HgBe4S3Se2 (Imm2)

HgBe4S3Se2 was modelled from HgZn4S3Se2 (Imm2; itself made from ZnS by substitution) by replacing Zn by Be.

Structure relaxed by r2SCAN in the program VASP. Also run on that structure: the hybrid HSE06 (VASP). Relaxed separately: PBEsol (VASP) and the machine-learned potential PET-MAD-S 1.6.

Computing times, on virtual CPUs of a shared AMD EPYC server
Method | k-points | One run
r2SCAN (VASP) | 8×8×8 | 4.9 min on 4 CPUs
PBEsol (VASP) | 8×8×8 | 4.5 min on 1 CPU
SCAN (VASP) | 8×8×8 | 15 min on 2 CPUs
MS-PBEl (VASP) | 8×8×8 | 8 min on 2 CPUs
HSE06 (VASP) | 4×4×4 | 3.8 min on 16 CPUs
PET-MAD-S 1.6 | n/a | under 1 s on 1 CPU
One run is the wall time to compute the 10-atom cell from scratch, at fixed geometry with those k-points, plus any analysis of its bands, orbitals and charges, which differs between methods.

Spin-orbit coupling is left out of the properties listed below, though the crystal holds Hg. The formation energy's elemental references include the S8 molecule.

Property | r2SCAN | HSE06 | PBEsol | PET-MAD-S 1.6
Band gap (eV) | 2.26 | 2.87 | 1.87 | n/a
Formation energy (eV/atom) | −0.860 | n/a | −0.752 | −0.881
Volume per atom (Å³) | 17.55 | n/a | 17.19 | 17.52
Bulk modulus (GPa) | n/a | n/a | n/a | 79
Harmonic-mean electron mass (m_e) | 0.405 | n/a | 0.325 | n/a
Harmonic-mean hole mass (m_e) | 0.51 | n/a | 0.46 | n/a

In r2SCAN the gap is direct; the valence edge is mainly Se p and S p; the conduction edge is mainly S p and Hg s.

At 0 K, PET-MAD-S 1.6 finds no imaginary vibration in a supercell of 40 atoms.

The crystal is orthorhombic (Imm2). Its primitive cell in extended XYZ format, in Å:
10
Lattice="0 0 3.6272 0 -3.6274 0 13.3422 1.8137 1.8136" pbc="T T T"
S 8.947 0 1.814
S 1.459 -1.814 3.627
S 12.505 -1.814 3.627
Be 0.284 0 3.627
Be 7.83 -1.814 1.814
Be 5.221 0 3.627
Be 2.622 -1.814 1.814
Se 6.52 -1.814 3.627
Se 3.925 0 1.814
Hg 10.727 0 3.627

Hg has 4 S at 2.54 Å.